Monoclinic K2HOCl from first principles

The starting structure is a calculated one, made by putting other elements into a structure from the Materials Project or the Crystallography Open Database and relaxing it with the learned potential PET-OMat.

How was it computed?
Our DFT code relaxed the cell in r2SCAN, with our DFT code's soft PAW datasets, plane waves to 500 eV, Gaussian smearing of 0.02 eV. That geometry also served for the hybrid HSE06 (VASP). A copy was also relaxed with PBEsol (our DFT code).

Computing times, on virtual CPUs of a shared AMD EPYC server
Method | k-points | One run
r2SCAN (our DFT code) | 5×7×4 | 62 s on 1 CPU
PBEsol (our DFT code) | 5×7×4 | 31 s on 1 CPU
SCAN+rVV10 (VASP) | 5×7×4 | not given
r2SCAN+D4 (our DFT code) | 5×7×4 | 34 s on 1 CPU
sX-LDA (VASP) | 3×4×2 | not given
HSE06 (VASP) | 3×4×2 | not given
HSE06+BSE (VASP) | 4×5×3 | not given
One run is the wall time to compute the 10-atom cell from scratch, at fixed geometry with those k-points, plus any analysis of its bands, orbitals and charges, which differs between methods. The time of a method with +BSE in its name includes its semilocal bands and screening, but not the run whose gap it borrows.

Where are the atoms?
data_K2HOCl
_symmetry_space_group_name_H-M 'P21/m'
_symmetry_Int_Tables_number 11
_cell_length_a 6.396
_cell_length_b 4.205
_cell_length_c 8.164
_cell_angle_alpha 90
_cell_angle_beta 107.42
_cell_angle_gamma 90
loop_
_atom_site_label
_atom_site_fract_x
_atom_site_fract_y
_atom_site_fract_z
H1 0.3542 0.25 0.7159
O1 0.1963 0.25 0.6736
Cl1 0.3157 0.25 0.1964
K1 0.2185 0.75 0.4598
K2 0.7893 0.25 0.1094

H has 2 Cl at 2.91 and 1 O at 0.96 Å.

What is known of its stability?
At 0 K, r2SCAN finds no imaginary vibration at the zone centre, though PBEsol finds almost no stiffness against one strain.

What does the calculation predict?
Band gap (eV): r2SCAN gives 4.50, HSE06 gives 5.51, PBEsol gives 3.84
Formation energy (eV/atom): r2SCAN gives −1.751, PBEsol gives −1.619
Volume per atom (Å³): r2SCAN gives 20.95, PBEsol gives 20.53
Mean static permittivity: r2SCAN gives 5.8, PBEsol gives 6.8
Harmonic-mean electron mass (m_e): r2SCAN gives 0.468, PBEsol gives 0.454

In r2SCAN the gap is direct; the valence edge is mainly O p. Excitons were added by the Bethe-Salpeter equation (HSE06+BSE, in VASP), on PBEsol bands moved rigidly to the gap of HSE06. In tests, such excitons' binding energies lay up to 35% above those of published calculations. The ions are held still. In a polar crystal their screening weakens the real binding, at times severalfold if it is well under 1 eV. The equation's k-mesh and limited bands can put its refractive index 5% off, or 10% near the absorption edge. HSE06's gap is often 1 to 3 eV too narrow in a wide-gap crystal, and about 1 eV in a thin film, which puts the excitons too low by as much, and an index up to 15% too high. In HSE06+BSE, the lowest direct exciton's binding energy is 1.33 eV, the lowest bright exciton's energy is 4.19 eV and the mean refractive index at 589 nm is 1.68. The binding energy counts from the smallest direct gap, and that exciton is bright.